Relaxed structures from a DFT study of interstitial B in Si3N4 (P63/m)

They can include metastable forms and reference structures, such as a clean host or a free molecule. Learned potentials proposed many of the starting structures, and made any amorphous part.

A periodic cell (BN48Si36, charge +3), relaxed in r2SCAN:
85
Lattice="3.8028 -6.5866 5.8122 -7.6055 0 5.8122 -3.8028 -6.5866 -5.8122" pbc="T T T"
N -2.783 -8.777 -2.218
N -6.163 -6.401 -2.218
N -2.402 -4.591 -2.219
Si -4 -4.006 -2.217
Si -3.63 -9.29 -0.799
N -5.198 -8.599 -0.77
N -9.006 -6.811 -0.759
N -1.427 -6.781 -0.827
Si -6.21 -5.461 -0.762
Si -1.563 -5.051 -0.774
N -4.809 -4.399 -0.77
N -1.013 -10.964 -0.743
N -1.361 -2.018 -0.74
Si -1.558 -7.731 0.527
N -3.784 -2.224 0.635
Si -0.19 -10.594 0.702
N -7.602 -8.783 0.703
N -2.848 -8.772 0.678
Si -6.015 -8.119 0.685
Si -8.979 -7.752 0.685
N -6.157 -6.396 0.686
N -2.418 -4.714 0.709
Si -4 -3.943 0.701
Si -2.198 -1.534 0.705
N -0.016 -8.728 0.84
N -3.8 -11.002 2.146
N -1.021 -10.993 2.148
Si -3.643 -9.299 2.146
N -5.194 -8.576 2.147
B -0.241 -8.154 2.147
N -1.209 -6.993 2.149
N -9.014 -6.798 2.13
Si -6.201 -5.456 2.141
Si -9.166 -5.081 2.14
N -4.81 -4.423 2.141
N 0.043 -4.419 2.149
Si 0.226 -2.679 2.138
N -1.381 -2.03 2.144
Si -2.43 -12.045 2.152
Si -5.398 -11.679 2.156
Si -1.537 -5.011 2.151
N -7.585 -4.415 2.151
Si -7.353 -2.716 2.163
N -0.013 -8.726 3.46
Si -8.989 -7.762 3.546
N -6.221 -11.215 3.608
Si -7.787 -10.497 3.607
N -2.841 -8.777 3.616
Si -6.015 -8.108 3.593
Si 1.751 -8.051 3.637
N -6.175 -6.392 3.603
N 1.473 -6.37 3.608
N -2.423 -4.724 3.586
Si -4.004 -3.94 3.593
N -6.578 -2.191 3.61
N -3.79 -2.227 3.582
Si -2.209 -1.541 3.594
Si -5.168 -1.179 3.616
N -7.603 -8.781 3.664
Si -1.553 -7.732 3.771
Si -5.382 -11.684 5.045
N -5.179 -8.593 5.047
Si -6.192 -5.43 5.04
N 0.006 -4.414 5.044
N -3.791 -11.015 5.056
Si -3.605 -9.321 5.088
N -1.407 -6.792 5.128
Si 1.397 -5.425 5.072
Si -1.586 -5.062 5.082
N -7.584 -4.41 5.065
N -4.798 -4.419 5.053
Si -7.356 -2.701 5.064
N -6.207 -11.196 6.506
N -2.779 -8.784 6.513
Si -5.862 -8.047 6.485
N -6.15 -6.372 6.514
N 1.44 -6.395 6.507
N -2.419 -4.62 6.517
Si -3.994 -3.904 6.504
N -6.573 -2.191 6.509
Si -1.368 -7.777 6.563
N -5.153 -8.567 7.965
N -1.387 -6.815 7.981
Si -6.15 -5.411 7.964
N -4.788 -4.39 7.967

A periodic cell (BN48Si36, charge +1), relaxed in r2SCAN:
85
Lattice="3.8028 -6.5866 5.8122 -7.6055 0 5.8122 -3.8028 -6.5866 -5.8122" pbc="T T T"
N -2.788 -8.77 -2.183
N -6.183 -6.355 -2.205
N -2.409 -4.622 -2.183
N -4.809 -4.41 -0.775
Si -3.613 -9.227 -0.728
N -5.191 -8.535 -0.737
N -9.027 -6.772 -0.71
N -1.409 -6.803 -0.726
Si -6.21 -5.423 -0.734
Si -1.589 -5.081 -0.72
N -1.376 -1.979 -0.718
N -0.909 -11.084 -0.564
Si -0.092 -12.521 0.715
B -0.219 -10.312 0.728
N -0.033 -8.851 0.724
N -7.605 -8.784 0.736
N -2.81 -8.746 0.726
Si -6.022 -8.096 0.722
Si -8.984 -7.76 0.73
Si -1.387 -7.763 0.724
N -6.194 -6.372 0.716
N -2.433 -4.62 0.722
Si -4.017 -3.918 0.705
N -3.82 -2.199 0.717
Si -2.233 -1.553 0.725
N -0.91 -11.073 2.017
Si -2.46 -11.985 2.17
Si -5.395 -11.644 2.177
N -3.806 -10.942 2.185
Si -3.613 -9.222 2.179
N -5.199 -8.549 2.18
N -9.027 -6.779 2.171
N -1.403 -6.802 2.172
Si -6.215 -5.43 2.175
Si 1.377 -5.448 2.185
Si -1.601 -5.078 2.177
Si -9.164 -5.038 2.193
N -7.593 -4.374 2.161
N -4.822 -4.404 2.17
N -0.006 -4.41 2.185
Si -7.394 -2.654 2.18
Si 0.212 -2.7 2.176
N -1.375 -1.972 2.17
N -6.209 -11.193 3.642
Si -0.175 -10.51 3.581
N -2.786 -8.754 3.63
N -0.006 -8.79 3.605
Si -6.033 -8.112 3.636
Si 1.592 -8.112 3.637
Si -8.998 -7.744 3.634
Si -1.38 -7.737 3.628
N -6.207 -6.387 3.626
N -2.435 -4.613 3.628
Si -4.021 -3.908 3.635
N -6.595 -2.163 3.639
N -3.809 -2.182 3.637
Si -2.217 -1.507 3.62
Si -5.192 -1.145 3.637
Si -7.793 -10.519 3.677
N -7.627 -8.799 3.654
N 1.423 -6.375 3.66
Si -5.358 -11.618 5.078
N -3.785 -10.958 5.102
Si -3.594 -9.237 5.088
N -5.198 -8.58 5.086
N -1.395 -6.783 5.082
Si -6.225 -5.448 5.09
Si 1.333 -5.407 5.091
Si -1.605 -5.06 5.08
N -7.607 -4.407 5.08
N -4.822 -4.423 5.097
N -0.011 -4.36 5.087
Si -7.391 -2.697 5.091
N -6.317 -11.181 6.539
N -2.793 -8.735 6.539
Si -6.045 -8.143 6.541
Si -1.386 -7.728 6.54
N -6.217 -6.41 6.545
N 1.358 -6.38 6.539
N -2.426 -4.608 6.542
N -6.546 -2.251 6.541
Si -4.021 -3.916 6.559
N -5.193 -8.575 7.993
N -1.402 -6.778 7.997
N -4.813 -4.437 8.033

A periodic cell (BN48Si36, charge -1, atomic moments summing to 0.9 μB), relaxed in r2SCAN:
85
Lattice="3.8028 -6.5866 5.8122 -7.6055 0 5.8122 -3.8028 -6.5866 -5.8122" pbc="T T T"
Si -3.557 -6.368 -5.096
N -2.793 -8.739 -2.195
N -6.15 -6.352 -2.217
N -2.451 -4.622 -2.183
N -8.841 -6.761 -0.782
N -4.832 -4.38 -0.774
Si -3.606 -9.233 -0.733
N -5.2 -8.544 -0.74
N -1.408 -6.812 -0.709
Si -6.224 -5.419 -0.748
Si -1.615 -5.092 -0.731
N -1.389 -2.018 -0.714
N -1.022 -10.896 -0.604
B -0.296 -10.388 0.727
N -0.026 -8.87 0.731
N -7.637 -8.753 0.727
N -2.828 -8.725 0.725
Si -6.045 -8.094 0.717
Si -1.375 -7.788 0.732
Si -9.056 -7.682 0.726
N -6.171 -6.361 0.71
N -2.451 -4.636 0.72
Si -4.03 -3.911 0.701
N -3.822 -2.196 0.715
Si -2.234 -1.518 0.723
Si -2.394 -11.967 2.145
N -1.023 -10.883 2.06
Si -5.403 -11.639 2.184
N -3.81 -10.957 2.195
Si -3.61 -9.242 2.176
N -5.201 -8.553 2.173
N -8.845 -6.761 2.234
N -1.406 -6.806 2.173
Si -6.235 -5.428 2.172
Si 1.389 -5.443 2.198
Si -9.195 -5.052 2.197
Si -1.607 -5.086 2.174
N -7.609 -4.362 2.169
N -4.835 -4.397 2.17
N -0.013 -4.424 2.195
Si 0.211 -2.712 2.176
Si -7.396 -2.647 2.185
N -1.391 -2.014 2.161
N -6.238 -11.194 3.642
Si -0.224 -10.47 3.556
N 0 -8.753 3.635
N -2.804 -8.734 3.634
Si -6.021 -8.107 3.633
Si -8.965 -7.741 3.642
Si -1.39 -7.728 3.634
N -6.17 -6.379 3.631
N -2.441 -4.629 3.626
Si -4.02 -3.914 3.63
N -6.585 -2.162 3.647
N -3.796 -2.198 3.607
Si -2.209 -1.502 3.61
Si -5.163 -1.145 3.62
Si -7.827 -10.494 3.71
N -7.602 -8.786 3.651
Si 1.596 -8.094 3.652
N 1.448 -6.361 3.671
Si -5.385 -11.637 5.071
N -3.802 -10.95 5.1
Si -3.599 -9.237 5.091
N -5.196 -8.57 5.093
N -1.429 -6.775 5.081
Si -6.222 -5.45 5.095
Si 1.401 -5.381 5.121
Si -1.599 -5.048 5.088
N -7.622 -4.429 5.063
N -4.823 -4.418 5.094
N -0.008 -4.363 5.078
Si -7.393 -2.717 5.089
N -6.346 -11.253 6.539
N -2.793 -8.735 6.541
Si -6.063 -8.155 6.547
Si -1.382 -7.721 6.533
N 1.259 -6.38 6.539
N -2.437 -4.589 6.544
N -6.511 -2.367 6.538
N -6.212 -6.409 6.553
Si -4.038 -3.878 6.564
N -5.193 -8.564 8.002
N -1.432 -6.781 7.984
N -4.819 -4.415 8.036

A periodic cell (BN48Si36, charge -3), relaxed in r2SCAN:
85
Lattice="3.8028 -6.5866 5.8122 -7.6055 0 5.8122 -3.8028 -6.5866 -5.8122" pbc="T T T"
N -2.864 -8.73 -2.156
N -2.44 -4.575 -2.173
N -6.27 -6.381 -2.132
N -1.52 -6.75 -0.784
N -1.111 -11.044 -0.696
Si -3.629 -9.266 -0.701
N -5.204 -8.543 -0.677
N -8.956 -6.73 -0.742
Si -6.337 -5.402 -0.688
Si -1.611 -5.05 -0.734
N -4.86 -4.431 -0.712
N -1.347 -1.923 -0.713
Si -1.303 -7.812 0.586
N -7.621 -8.775 0.662
N -2.815 -8.763 0.733
Si -8.978 -7.68 0.704
N -2.446 -4.631 0.733
Si -4.041 -3.951 0.738
N -3.759 -2.247 0.684
Si -2.202 -1.517 0.738
Si -0.225 -10.648 0.774
Si -6.044 -8.108 0.804
N -6.24 -6.371 0.766
N -1.36 -6.838 2.106
Si -2.493 -12.036 2.214
N -1.081 -11.067 2.243
N -3.864 -10.994 2.177
Si -3.615 -9.27 2.189
N -9.018 -6.773 2.179
Si -6.279 -5.469 2.247
Si 1.392 -5.339 2.234
Si -9.236 -5.094 2.187
Si -1.592 -5.116 2.157
N -7.641 -4.376 2.201
N -4.851 -4.442 2.199
N -0.04 -4.359 2.207
Si -7.31 -2.679 2.219
Si 0.192 -2.651 2.196
N -1.384 -1.928 2.205
N -5.205 -8.575 2.265
N -7.749 -8.694 3.343
N -6.377 -11.511 3.496
Si -0.242 -10.511 3.637
N -2.691 -8.835 3.594
N 0.049 -8.797 3.574
Si 1.633 -8.068 3.631
Si -1.339 -7.767 3.565
Si -9.054 -7.718 3.587
N 1.333 -6.365 3.647
N -2.464 -4.691 3.608
Si -4.028 -3.923 3.639
N -3.784 -2.218 3.604
N -6.278 -6.398 3.696
N -6.506 -2.204 3.68
Si -2.223 -1.509 3.675
Si -5.139 -1.123 3.66
Si -7.736 -10.402 3.765
Si -6.087 -8.248 3.842
N -6.513 -9.712 4.947
Si -5.569 -11.424 5.067
N -3.881 -10.877 5.1
Si -3.517 -9.166 5.1
N -4.763 -8.027 5.14
N -1.395 -6.839 5.052
Si -6.232 -5.406 5.106
Si 1.32 -5.433 5.105
Si -1.64 -5.114 5.07
N -7.627 -4.36 5.109
N -4.84 -4.377 5.09
N -0.07 -4.4 5.095
Si -7.373 -2.652 5.108
B -7.264 -8.909 6.166
Si -1.316 -7.786 6.518
N -2.489 -4.684 6.509
N -6.371 -11.555 6.617
N -2.653 -8.855 6.582
Si -5.732 -7.9 6.583
N 1.344 -6.396 6.562
N -6.159 -6.227 6.605
Si -4.056 -3.899 6.582
N -6.594 -2.137 6.563
N -1.317 -6.853 7.948
Si -1.641 -5.153 7.953
N -4.969 -8.37 8.078
N -4.85 -4.328 8.053

A periodic cell (BN48Si36, charge -2, atomic moments summing to 0.4 μB), relaxed in r2SCAN:
85
Lattice="3.8028 -6.5866 5.8122 -7.6055 0 5.8122 -3.8028 -6.5866 -5.8122" pbc="T T T"
Si -3.502 -6.459 -5.087
N -2.791 -8.734 -2.197
N -6.121 -6.35 -2.228
N -2.462 -4.625 -2.181
N -8.723 -6.736 -0.841
Si -6.235 -5.421 -0.753
N -4.839 -4.37 -0.774
Si -3.612 -9.226 -0.736
N -5.211 -8.545 -0.735
N -1.414 -6.821 -0.695
Si -1.621 -5.102 -0.733
N -1.391 -2.038 -0.726
N -1.032 -10.889 -0.602
B -0.293 -10.404 0.73
N -0.025 -8.873 0.735
N -7.674 -8.724 0.73
N -2.836 -8.727 0.728
Si -6.077 -8.09 0.717
Si -1.378 -7.798 0.736
Si -9.147 -7.596 0.723
N -6.157 -6.354 0.71
N -2.456 -4.647 0.721
Si -4.028 -3.899 0.697
N -3.797 -2.187 0.707
Si -2.193 -1.485 0.723
Si -2.389 -11.969 2.134
N -1.034 -10.867 2.059
Si -5.41 -11.639 2.182
N -3.814 -10.958 2.202
Si -3.621 -9.245 2.177
N -5.213 -8.556 2.168
N -1.412 -6.812 2.172
Si -6.247 -5.427 2.172
Si 1.39 -5.445 2.203
Si -9.195 -5.064 2.201
Si -1.613 -5.092 2.176
N -4.84 -4.391 2.164
N -0.02 -4.441 2.213
N -7.61 -4.346 2.167
Si 0.213 -2.725 2.172
Si -7.386 -2.637 2.186
N -1.395 -2.039 2.171
N -8.738 -6.735 2.295
N -6.244 -11.199 3.643
Si -0.232 -10.469 3.553
N -0.004 -8.75 3.631
N -2.812 -8.727 3.632
Si -6.02 -8.108 3.634
Si -8.95 -7.739 3.648
Si -1.395 -7.727 3.633
N -6.138 -6.378 3.635
N -2.452 -4.637 3.625
Si -4.026 -3.914 3.625
N -3.792 -2.204 3.59
Si -2.209 -1.504 3.608
Si -5.146 -1.137 3.613
Si -7.829 -10.498 3.72
N -7.595 -8.794 3.669
Si 1.596 -8.098 3.652
N 1.449 -6.365 3.676
N -6.577 -2.156 3.652
N -7.629 -4.448 5.045
Si -5.384 -11.654 5.07
N -3.802 -10.94 5.102
Si -3.595 -9.234 5.095
N -5.192 -8.565 5.097
N -1.437 -6.77 5.074
Si -6.217 -5.45 5.094
Si 1.397 -5.381 5.129
Si -1.607 -5.042 5.09
N -4.825 -4.414 5.093
N -0.015 -4.355 5.074
Si -7.389 -2.733 5.09
N -6.351 -11.261 6.54
N -2.782 -8.728 6.539
Si -6.065 -8.157 6.547
Si -1.36 -7.716 6.526
N 1.175 -6.372 6.536
N -2.45 -4.575 6.544
N -6.504 -2.451 6.538
N -6.209 -6.409 6.555
Si -4.061 -3.842 6.566
N -5.188 -8.556 8
N -1.443 -6.78 7.971
N -4.821 -4.416 8.043

A periodic cell (BN48Si36, atomic moments summing to 0.4 μB), relaxed in r2SCAN:
85
Lattice="3.8028 -6.5866 5.8122 -7.6055 0 5.8122 -3.8028 -6.5866 -5.8122" pbc="T T T"
Si -3.754 -6.226 -5.226
N -2.789 -8.752 -2.188
N -6.165 -6.352 -2.211
N -2.444 -4.629 -2.189
N -4.826 -4.389 -0.769
Si -3.6 -9.235 -0.729
N -5.184 -8.539 -0.742
N -8.947 -6.786 -0.709
N -1.404 -6.801 -0.726
Si -6.218 -5.42 -0.742
Si -1.606 -5.079 -0.731
N -1.394 -2.011 -0.712
N -0.994 -10.937 -0.59
B -0.289 -10.356 0.739
N -0.029 -8.86 0.727
N -7.575 -8.803 0.732
N -2.815 -8.728 0.724
Si -5.998 -8.097 0.722
Si -8.934 -7.774 0.73
Si -1.374 -7.771 0.726
N -6.188 -6.372 0.715
N -2.444 -4.625 0.721
Si -4.028 -3.915 0.706
N -3.831 -2.197 0.727
Si -2.246 -1.545 0.726
N -1.003 -10.905 2.059
Si -2.397 -11.963 2.159
Si -5.39 -11.646 2.189
N -3.802 -10.957 2.189
Si -3.596 -9.24 2.179
N -5.183 -8.548 2.183
N -8.969 -6.788 2.165
N -1.401 -6.797 2.174
Si -6.233 -5.428 2.175
Si 1.386 -5.441 2.19
Si -9.208 -5.053 2.18
Si -1.6 -5.075 2.173
N -7.618 -4.379 2.166
N -4.834 -4.401 2.175
N -0.003 -4.404 2.181
Si -7.405 -2.66 2.185
Si 0.212 -2.69 2.178
N -1.391 -2.001 2.165
N -6.228 -11.197 3.644
Si -0.212 -10.475 3.566
N -7.612 -8.78 3.636
N 0.002 -8.76 3.634
N -2.791 -8.744 3.637
Si -6.021 -8.106 3.636
Si 1.593 -8.094 3.647
Si -8.986 -7.739 3.63
Si -1.383 -7.73 3.635
N -6.199 -6.38 3.63
N -2.434 -4.62 3.63
Si -4.018 -3.913 3.636
N -6.594 -2.167 3.643
N -3.803 -2.189 3.635
Si -2.211 -1.502 3.616
Si -5.183 -1.151 3.638
Si -7.815 -10.494 3.7
N 1.44 -6.359 3.665
Si -5.387 -11.631 5.084
N -3.802 -10.962 5.1
Si -3.599 -9.242 5.089
N -5.197 -8.573 5.092
N -1.411 -6.781 5.089
Si -6.228 -5.447 5.096
Si 1.384 -5.381 5.103
Si -1.594 -5.059 5.086
N -7.614 -4.407 5.081
N -4.821 -4.423 5.1
N -0.007 -4.365 5.082
Si -7.395 -2.695 5.089
N -6.344 -11.228 6.532
N -2.8 -8.742 6.545
Si -6.059 -8.152 6.546
Si -1.396 -7.728 6.543
N 1.357 -6.378 6.536
N -2.422 -4.619 6.547
N -6.533 -2.245 6.538
N -6.215 -6.409 6.55
Si -4.011 -3.929 6.564
N -5.196 -8.568 8.001
N -1.413 -6.785 8.003
N -4.815 -4.419 8.033

A periodic cell (BN48Si36, charge +2, atomic moments summing to 0.6 μB), relaxed in r2SCAN:
85
Lattice="3.8028 -6.5866 5.8122 -7.6055 0 5.8122 -3.8028 -6.5866 -5.8122" pbc="T T T"
N -2.787 -8.783 -2.217
N -6.167 -6.397 -2.213
N -2.414 -4.598 -2.217
Si -3.628 -9.296 -0.793
N -5.197 -8.598 -0.769
N -9.006 -6.813 -0.759
N -1.434 -6.791 -0.809
Si -6.213 -5.455 -0.759
Si -1.573 -5.059 -0.769
N -4.81 -4.408 -0.761
N -1.366 -1.999 -0.762
N -1.014 -10.954 -0.743
Si -1.542 -7.753 0.565
N -3.776 -2.228 0.636
Si -0.199 -10.553 0.706
N -7.603 -8.784 0.702
N -2.853 -8.784 0.686
Si -6.016 -8.121 0.689
Si -8.986 -7.756 0.687
N -6.161 -6.398 0.687
N -2.416 -4.714 0.714
Si -3.991 -3.947 0.701
Si -2.19 -1.531 0.69
N -0.029 -8.734 0.816
N -3.806 -11.01 2.148
Si -3.646 -9.305 2.15
N -9.02 -6.801 2.134
Si -6.2 -5.461 2.141
Si -9.177 -5.078 2.143
N -7.585 -4.429 2.148
N -4.809 -4.426 2.142
N 0.042 -4.423 2.148
Si 0.221 -2.691 2.136
N -1.373 -2.017 2.14
Si -2.425 -12.041 2.153
N -1.03 -10.983 2.151
N -5.2 -8.578 2.154
B -0.053 -8.024 2.152
N -1.244 -6.95 2.151
Si -1.528 -5.073 2.15
Si -7.343 -2.727 2.16
N -0.025 -8.738 3.492
N -6.226 -11.222 3.606
Si -0.207 -10.559 3.6
Si -7.793 -10.497 3.607
N -2.851 -8.789 3.613
Si -6.013 -8.109 3.612
Si 1.692 -8.053 3.593
Si -8.993 -7.764 3.56
N -6.174 -6.391 3.602
N 1.494 -6.351 3.623
N -2.419 -4.724 3.582
Si -3.99 -3.939 3.587
N -6.562 -2.205 3.608
N -3.781 -2.225 3.576
Si -2.202 -1.535 3.589
Si -5.163 -1.185 3.612
N -7.604 -8.781 3.663
Si -1.54 -7.758 3.733
Si -5.39 -11.683 5.05
Si -6.188 -5.419 5.033
N -4.794 -4.405 5.044
N 0.005 -4.421 5.049
N -3.798 -11.011 5.059
Si -3.621 -9.307 5.093
N -5.189 -8.579 5.071
N -1.415 -6.806 5.109
Si 1.409 -5.422 5.078
Si -1.588 -5.077 5.072
N -7.59 -4.408 5.054
Si -7.374 -2.693 5.054
N -6.221 -11.2 6.507
N -2.764 -8.8 6.51
Si -5.923 -8.046 6.53
Si -1.363 -7.785 6.548
N 1.438 -6.393 6.511
N -6.126 -6.348 6.493
N -2.421 -4.628 6.512
Si -3.996 -3.908 6.501
N -6.58 -2.194 6.505
N -5.125 -8.594 7.964
N -1.387 -6.821 7.974
Si -6.154 -5.423 7.963
Si -1.599 -5.1 7.965
N -4.791 -4.387 7.964

A periodic cell (BN96Si72, charge +3), relaxed in r2SCAN:
169
Lattice="0 13.1731 0 11.4083 6.5866 0 -3.8028 6.5866 -11.6244" pbc="T T T"
Si 6.038 18.629 -11.07
N -2.413 8.578 -10.897
N 1.021 10.996 -10.895
N 3.812 10.958 -10.896
Si 5.396 11.645 -10.899
Si -2.058 11.732 -10.925
Si 2.434 12.009 -10.89
N -2.367 13.404 -10.894
N 5.228 13.376 -10.895
N 1.374 15.138 -10.891
Si 7.403 15.756 -10.896
Si -0.197 15.862 -10.903
N -2.787 17.588 -10.899
N -0.006 17.573 -10.898
N 4.749 17.586 -10.916
Si 1.577 18.246 -10.907
Si -1.385 18.608 -10.904
N 1.413 19.966 -10.901
N 5.174 21.649 -10.882
Si 3.584 22.419 -10.896
N 7.579 17.629 -10.752
N -1.42 6.385 -9.449
Si -1.571 8.099 -9.447
N 0.006 8.778 -9.443
N 2.784 8.753 -9.444
Si 0.252 10.476 -9.439
N -1.352 11.219 -9.44
N 6.222 11.167 -9.445
N 2.408 12.954 -9.437
Si 5.161 14.311 -9.444
Si -2.363 14.363 -9.441
Si 2.195 14.674 -9.439
N -0.993 15.369 -9.441
N 3.795 15.36 -9.443
N 6.576 15.361 -9.444
Si 3.949 17.064 -9.444
N 2.405 17.794 -9.444
B 7.349 18.193 -9.444
N 6.383 19.361 -9.444
Si 1.386 20.901 -9.445
Si 6.054 21.365 -9.444
N 7.639 21.945 -9.445
Si 7.827 23.691 -9.448
N 7.579 17.629 -8.133
Si -1.385 5.435 -7.997
N -2.414 8.579 -7.996
Si 3.584 9.246 -7.992
N 1.021 10.996 -7.983
N 3.812 10.958 -7.993
Si 5.396 11.645 -7.99
Si -2.059 11.732 -7.955
Si 2.434 12.009 -7.981
N -2.366 13.404 -7.987
N 5.228 13.376 -7.993
N 1.374 15.137 -7.987
Si 7.402 15.756 -7.993
Si -0.197 15.861 -7.979
N -0.007 17.572 -7.985
N 4.748 17.587 -7.972
Si 1.576 18.246 -7.983
N 1.412 19.966 -7.989
N 5.175 21.649 -8.006
N 8.621 24.173 -7.996
Si 6.038 18.629 -7.817
N -1.421 6.386 -6.551
N 6.576 15.385 -6.552
Si 1.388 7.736 -6.535
Si -1.581 8.104 -6.531
N 0.004 8.778 -6.54
N 2.791 8.755 -6.537
Si 0.237 10.481 -6.522
Si 7.814 10.511 -6.543
N -1.367 11.196 -6.518
N 6.222 11.188 -6.542
N 2.397 12.96 -6.536
Si 5.173 14.325 -6.538
Si 2.197 14.677 -6.532
N -1.015 15.362 -6.532
N 3.793 15.358 -6.538
Si 3.957 17.062 -6.492
N 2.402 17.789 -6.526
N 6.174 19.581 -6.466
Si 8.997 20.944 -6.514
Si 6.016 21.319 -6.506
N 7.606 21.961 -6.55
N -0.012 4.398 -5.064
Si 1.575 5.076 -5.074
Si -1.393 5.434 -5.104
N 1.404 6.796 -5.081
N 5.173 8.575 -5.072
Si 3.583 9.273 -5.077
N 1.018 10.998 -5.078
N 3.799 10.985 -5.087
N 8.617 11.001 -5.095
Si 5.39 11.655 -5.088
Si 2.42 12.021 -5.077
N 5.228 13.385 -5.093
N 1.37 15.144 -5.083
N 8.977 15.154 -5.096
Si -0.208 15.855 -5.076
Si 7.397 15.853 -5.083
N 4.807 17.585 -5.074
N 7.599 17.575 -5.144
Si 9.194 18.256 -5.066
N 9.014 19.975 -5.081
Si 6.209 18.597 -5.022
Si 7.802 10.5 -3.65
N 9.988 12.976 -3.657
N -1.021 2.188 -3.623
N 2.416 4.618 -3.625
N 6.193 6.388 -3.606
Si 1.379 7.751 -3.635
Si 6.009 8.116 -3.618
N -0.006 8.787 -3.63
N 2.78 8.766 -3.629
N 7.603 8.784 -3.634
Si 0.206 10.503 -3.627
N 6.223 11.203 -3.638
N 2.388 12.972 -3.63
Si 5.183 14.333 -3.637
Si 2.207 14.692 -3.633
Si 9.813 14.704 -3.642
N 3.797 15.37 -3.631
N 6.582 15.364 -3.641
Si 4 17.082 -3.616
N 10.024 17.791 -3.63
Si 8.988 20.925 -3.621
Si -0.205 2.678 -2.181
Si 1.585 5.083 -2.188
Si 6.221 5.435 -2.16
N 1.402 6.801 -2.174
N 5.172 8.557 -2.169
Si 3.592 9.27 -2.181
N 1.01 11.004 -2.178
N 3.793 10.984 -2.183
N 8.613 10.995 -2.19
Si 5.378 11.66 -2.194
Si 2.414 12.022 -2.182
Si 10.01 12.01 -2.241
N 5.214 13.384 -2.187
N 1.373 15.153 -2.176
N 8.975 15.163 -2.191
Si 7.386 15.859 -2.186
N 4.82 17.585 -2.173
N 7.601 17.573 -2.189
Si 9.195 18.243 -2.175
N 9.03 19.972 -2.171
N -0.008 4.401 -2.114
Si 7.76 10.477 -0.773
N 9.975 12.995 -0.797
Si 9.819 14.733 -0.757
Si 4.038 3.892 -0.729
N 2.435 4.609 -0.738
N 6.201 6.374 -0.71
Si 8.977 7.739 -0.724
Si 1.391 7.772 -0.743
Si 6 8.093 -0.721
N 0 8.79 -0.715
N 2.787 8.774 -0.723
N 7.596 8.771 -0.725
N 10.38 8.796 -0.712
Si 0.21 10.513 -0.729
N 6.207 11.202 -0.738
N 2.383 12.972 -0.726
Si 5.191 14.321 -0.733
Si 2.221 14.689 -0.74
N 6.593 15.345 -0.728
N 3.807 15.363 -0.722
N 10.023 17.774 -0.724
